Relaxed structures: Pt6Pd2B

In Pt6Pd2B, one Pt atom in 24 was replaced by Al, Cu or Zn. All runs used one cell of 36 atoms, in which the atoms and the lattice relaxed.

Pt6Pd2B (Fm-3m), relaxed in r2SCAN:
{"group": "Fm-3m", "cell": {"a": 8.066}, "sites": [["B", "4a", 0, 0, 0], ["Pd", "8c", 0.25, 0.25, 0.25], ["Pt", "24e", 0, 0, 0.2578]]}

Pt6Pd2B (Fm-3m), relaxed in PBEsol:
{"group": "Fm-3m", "cell": {"a": 8.015}, "sites": [["B", "4a", 0, 0, 0], ["Pd", "8c", 0.25, 0.25, 0.25], ["Pt", "24e", 0, 0, 0.2581]]}

Pt6Pd2B (Fm-3m), relaxed in r2SCAN+D3(BJ)-ATM:
{"group": "Fm-3m", "cell": {"a": 8.048}, "sites": [["B", "4a", 0, 0, 0], ["Pd", "8c", 0.25, 0.25, 0.25], ["Pt", "24e", 0, 0, 0.2578]]}

Al substituting for Pt in Pt6Pd2B (Fm-3m), 1 in 24, relaxed in r2SCAN:
{"group": "P4mm", "cell": {"a": 8.025, "c": 8.129}, "sites": [["Al", "1b", 0.5, 0.5, 0.7357], ["B", "1a", 0, 0, 0.9976], ["B", "1b", 0.5, 0.5, 0.0268], ["B", "2c", 0, 0.5, 0.4967], ["Pd", "4d", 0.2521, 0.2521, 0.2487], ["Pd", "4d", 0.2534, 0.2534, 0.7507], ["Pt", "1a", 0, 0, 0.2548], ["Pt", "1a", 0, 0, 0.7418], ["Pt", "1b", 0.5, 0.5, 0.272], ["Pt", "2c", 0, 0.5, 0.241], ["Pt", "2c", 0, 0.5, 0.7545], ["Pt", "4e", 0, 0.2423, 0.499], ["Pt", "4e", 0, 0.2601, 0.9981], ["Pt", "4f", 0.2473, 0.5, 0.9927], ["Pt", "4f", 0.2602, 0.5, 0.5076]]}

Al substituting for Pt in Pt6Pd2B (Fm-3m), 1 in 24, relaxed in PBEsol:
{"group": "P4mm", "cell": {"a": 7.986, "c": 8.058}, "sites": [["Al", "1b", 0.5, 0.5, 0.7342], ["B", "1a", 0, 0, 0.9981], ["B", "1b", 0.5, 0.5, 0.0223], ["B", "2c", 0, 0.5, 0.4974], ["Pd", "4d", 0.2516, 0.2516, 0.249], ["Pd", "4d", 0.253, 0.253, 0.7506], ["Pt", "1a", 0, 0, 0.2561], ["Pt", "1a", 0, 0, 0.7415], ["Pt", "1b", 0.5, 0.5, 0.2698], ["Pt", "2c", 0, 0.5, 0.2407], ["Pt", "2c", 0, 0.5, 0.7556], ["Pt", "4e", 0, 0.2421, 0.4994], ["Pt", "4e", 0, 0.2599, 0.9984], ["Pt", "4f", 0.2463, 0.5, 0.9941], ["Pt", "4f", 0.2602, 0.5, 0.5062]]}

Cu substituting for Pt in Pt6Pd2B (Fm-3m), 1 in 24, relaxed in r2SCAN:
{"group": "P4mm", "cell": {"a": 8.048, "c": 8.051}, "sites": [["B", "1a", 0, 0, 0.9997], ["B", "1b", 0.5, 0.5, 0.0042], ["B", "2c", 0, 0.5, 0.4971], ["Cu", "1b", 0.5, 0.5, 0.7421], ["Pd", "4d", 0.2514, 0.2514, 0.2501], ["Pd", "4d", 0.2533, 0.2533, 0.7503], ["Pt", "1a", 0, 0, 0.2577], ["Pt", "1a", 0, 0, 0.7424], ["Pt", "1b", 0.5, 0.5, 0.2617], ["Pt", "2c", 0, 0.5, 0.2409], ["Pt", "2c", 0, 0.5, 0.7562], ["Pt", "4e", 0, 0.2427, 0.5007], ["Pt", "4e", 0, 0.2591, 0.9982], ["Pt", "4f", 0.2457, 0.5, 0.9961], ["Pt", "4f", 0.2605, 0.5, 0.5056]]}

Cu substituting for Pt in Pt6Pd2B (Fm-3m), 1 in 24, relaxed in PBEsol:
{"group": "P4mm", "cell": {"a": 8.001, "c": 7.993}, "sites": [["B", "1a", 0, 0, 0.0001], ["B", "1b", 0.5, 0.5, 0.0006], ["B", "2c", 0, 0.5, 0.4977], ["Cu", "1b", 0.5, 0.5, 0.7412], ["Pd", "4d", 0.2512, 0.2512, 0.2503], ["Pd", "4d", 0.253, 0.253, 0.7503], ["Pt", "1a", 0, 0, 0.2586], ["Pt", "1a", 0, 0, 0.7422], ["Pt", "1b", 0.5, 0.5, 0.2602], ["Pt", "2c", 0, 0.5, 0.2407], ["Pt", "2c", 0, 0.5, 0.757], ["Pt", "4e", 0, 0.2424, 0.501], ["Pt", "4e", 0, 0.2591, 0.9985], ["Pt", "4f", 0.245, 0.5, 0.9967], ["Pt", "4f", 0.2606, 0.5, 0.5048]]}

Zn substituting for Pt in Pt6Pd2B (Fm-3m), 1 in 24, relaxed in r2SCAN:
{"group": "P4mm", "cell": {"a": 8.03, "c": 8.119}, "sites": [["B", "1a", 0, 0, 0.9984], ["B", "1b", 0.5, 0.5, 0.0212], ["B", "2c", 0, 0.5, 0.4966], ["Pd", "4d", 0.2515, 0.2515, 0.2491], ["Pd", "4d", 0.2529, 0.2529, 0.7506], ["Pt", "1a", 0, 0, 0.2556], ["Pt", "1a", 0, 0, 0.7424], ["Pt", "1b", 0.5, 0.5, 0.2694], ["Pt", "2c", 0, 0.5, 0.2409], ["Pt", "2c", 0, 0.5, 0.755], ["Pt", "4e", 0, 0.2422, 0.4998], ["Pt", "4e", 0, 0.2598, 0.9979], ["Pt", "4f", 0.2466, 0.5, 0.9948], ["Pt", "4f", 0.2593, 0.5, 0.5058], ["Zn", "1b", 0.5, 0.5, 0.7364]]}

Zn substituting for Pt in Pt6Pd2B (Fm-3m), 1 in 24, relaxed in PBEsol:
{"group": "P4mm", "cell": {"a": 7.989, "c": 8.046}, "sites": [["B", "1a", 0, 0, 0.9989], ["B", "1b", 0.5, 0.5, 0.0162], ["B", "2c", 0, 0.5, 0.4973], ["Pd", "4d", 0.2512, 0.2512, 0.2494], ["Pd", "4d", 0.2526, 0.2526, 0.7505], ["Pt", "1a", 0, 0, 0.2568], ["Pt", "1a", 0, 0, 0.7421], ["Pt", "1b", 0.5, 0.5, 0.2671], ["Pt", "2c", 0, 0.5, 0.2407], ["Pt", "2c", 0, 0.5, 0.7561], ["Pt", "4e", 0, 0.242, 0.5], ["Pt", "4e", 0, 0.2597, 0.9983], ["Pt", "4f", 0.2457, 0.5, 0.9957], ["Pt", "4f", 0.2595, 0.5, 0.5048], ["Zn", "1b", 0.5, 0.5, 0.7362]]}

Zn substituting for Pt in Pt6Pd2B (Fm-3m), 1 in 24, relaxed in r2SCAN+D3(BJ)-ATM:
{"group": "P4mm", "cell": {"a": 8.013, "c": 8.097}, "sites": [["B", "1a", 0, 0, 0.9984], ["B", "1b", 0.5, 0.5, 0.0204], ["B", "2c", 0, 0.5, 0.4968], ["Pd", "4d", 0.2515, 0.2515, 0.2492], ["Pd", "4d", 0.253, 0.253, 0.7505], ["Pt", "1a", 0, 0, 0.2558], ["Pt", "1a", 0, 0, 0.7423], ["Pt", "1b", 0.5, 0.5, 0.2689], ["Pt", "2c", 0, 0.5, 0.241], ["Pt", "2c", 0, 0.5, 0.7552], ["Pt", "4e", 0, 0.2422, 0.4999], ["Pt", "4e", 0, 0.2598, 0.9979], ["Pt", "4f", 0.2465, 0.5, 0.9947], ["Pt", "4f", 0.2594, 0.5, 0.5058], ["Zn", "1b", 0.5, 0.5, 0.7365]]}
